Crystal record: Sc4Cu3Ru (Im-3m)

This crystal was derived from ScRu (Pm-3m) by replacing 75% of the Ru by Cu in an ordered pattern.

We optimised the atoms and lattice with plane-wave PBEsol in VASP, keeping the symmetry. For comparison we relaxed it with the machine-learned potential PET-OMAD-S.

Computing times, on virtual CPUs of a shared Intel Xeon server
Method | k-points | One run
PBEsol (VASP) | 9×9×9 | 2.1 min on 1 CPU
PET-OMAD-S | n/a | under 1 s on 1 CPU
One run is the wall time to compute the 8-atom cell from scratch, at fixed geometry with those k-points, plus any analysis of its bands, orbitals and charges, which differs between methods.

The thermal expansion is from quasi-harmonic theory to first order, for the perfect crystal. Against 85 measured crystals, PBEsol's mean coefficient was typically 8% off in insulators and 12% in metals, mostly too low, and one time in ten a quarter off or more. The phonons were computed in supercells, with k-meshes of their own and a smearing of 0.3 eV. The learned potential's expansion is only a rough guide: typically 10% off PBEsol's, and at times a third or more. A metal's electrons add a small part, which the learned potential leaves out. The heat capacity is that of harmonic phonons and any free electrons at the static lattice, with the work of expansion. Against 97 measured crystals, PBEsol's heat capacity was typically 1.5% off, and one time in ten 5% or more.

{"space_group": "Im-3m (No. 229)", "abc_angstrom": [6.396, 6.396, 6.396], "angles": [90, 90, 90], "sites": [["Sc", "8c", 0.25, 0.25, 0.25], ["Cu", "6b", 0, 0, 0.5], ["Ru", "2a", 0, 0, 0]]}

At 0 K, PBEsol finds no imaginary vibration at the zone centre. Its PBEsol energy of mixing from ScRu and ScCu in the Pm-3m structure is −21 meV/atom.

Method | Formation energy (eV/atom) | Volume per atom (Å³) | Mean linear thermal expansion coefficient at 300 K (10⁻⁶/K) | Heat capacity at constant pressure at 300 K (J/(K·mol of atoms))
PBEsol | −0.340 | 16.36 | 12.2 | 24.6
PET-OMAD-S | n/a | 16.32 | 12.4 | 24.1

It has no band gap in PBEsol.